Crystal record: Nb2VSe4Te2 (P3m1)

This crystal was derived from Nb2MoSe4Te2 (P3m1) by replacing Mo by V.

Method
The geometry is from r2SCAN+rVV10 (VASP, 500 eV cutoff) under symmetry constraints. Single-point runs followed with the hybrid HSE06 (VASP) and LDA (GPAW). Values from rev-vdW-DF2 (VASP) follow a separate relaxation.

Computing times, on virtual CPUs of a shared Intel Xeon server
Method | k-points | One run
r2SCAN+rVV10 (VASP) | 11×11×2 | not given
rev-vdW-DF2 (VASP) | 11×11×2 | not given
LDA (GPAW) | 11×11×2 | 6.4 min on 2 CPUs
HSE06 (VASP) | 10×10×2 | not given
One run is the wall time to compute the 9-atom cell from scratch, at fixed geometry with those k-points, plus any analysis of its bands, orbitals and charges, which differs between methods. HSE06 (VASP) takes its exact exchange from every second k-point along each axis.

r2SCAN+rVV10 tends to overstate a metal's moments. HSE06 tends to make a metal's bands too wide and its moments too large, so a GGA is often nearer to measurement. The density of states is a broadened average over interpolated bands, and can be 20% or more from the value at the Fermi level itself. The spins were started parallel, and another order may lie lower.

Structure
The crystal is trigonal (P3m1). Its primitive cell in extended XYZ format, in Å:
9
Lattice="3.0335 0 -1.7514 -3.0335 0 -1.7514 0 20.5278 0" pbc="T T T"
Se 0 4.816 0
Se 0 8.118 0
Se -1.011 1.651 -1.751
Se -1.011 18.875 -1.751
Nb 0 0 0
Nb -1.011 6.465 -1.751
V 0 13.213 0
Te -1.011 11.441 -1.751
Te -1.011 14.984 -1.751

Properties
Property | r2SCAN+rVV10 | HSE06 | rev-vdW-DF2 | LDA
Formation energy (eV/atom) | −0.777 | n/a | −0.664 | n/a
Spin moment per atom (μB) | 0.11 | 0.32 | 0.11 | 0.09
Volume per atom (Å³) | 24.24 | n/a | 23.64 | n/a
Density of states at E_F (states/eV per atom) | 0.72 | 0.15 | 0.88 | 0.93

It has no band gap in r2SCAN+rVV10, and the states at the Fermi level are mainly Nb d. It has none in HSE06 either.